Relaxed structures: Cs2RbI3

A uniaxial stress strained Cs2RbI3 along [001]. Positive strain is tensile. The atoms and the rest of the lattice relaxed, so that the only stress is the imposed one.

Cs2RbI3 (I4/mmm), -1.5% uniaxial strain along [001], relaxed in PBEsol (VASP):
{"group": "I4/mmm", "cell": {"a": 5.346, "c": 22.246}, "sites": [["Cs", "4e", 0, 0, 0.333], ["I", "2b", 0, 0, 0.5], ["I", "4e", 0, 0, 0.1628], ["Rb", "2a", 0, 0, 0]]}

Cs2RbI3 (I4/mmm), +1.5% uniaxial strain along [001], relaxed in PBEsol (VASP):
{"group": "I4/mmm", "cell": {"a": 5.331, "c": 22.923}, "sites": [["Cs", "4e", 0, 0, 0.3335], ["I", "2b", 0, 0, 0.5], ["I", "4e", 0, 0, 0.163], ["Rb", "2a", 0, 0, 0]]}

Cs2RbI3 (I4/mmm), +3% uniaxial strain along [001], relaxed in PBEsol (VASP):
{"group": "I4/mmm", "cell": {"a": 5.324, "c": 23.262}, "sites": [["Cs", "4e", 0, 0, 0.3339], ["I", "2b", 0, 0, 0.5], ["I", "4e", 0, 0, 0.163], ["Rb", "2a", 0, 0, 0]]}

Cs2RbI3 (I4/mmm), +3% uniaxial strain along [001], other dimensions held, relaxed in PBEsol (VASP):
{"group": "I4/mmm", "cell": {"a": 5.338, "c": 23.262}, "sites": [["Cs", "4e", 0, 0, 0.3339], ["I", "2b", 0, 0, 0.5], ["I", "4e", 0, 0, 0.1631], ["Rb", "2a", 0, 0, 0]]}
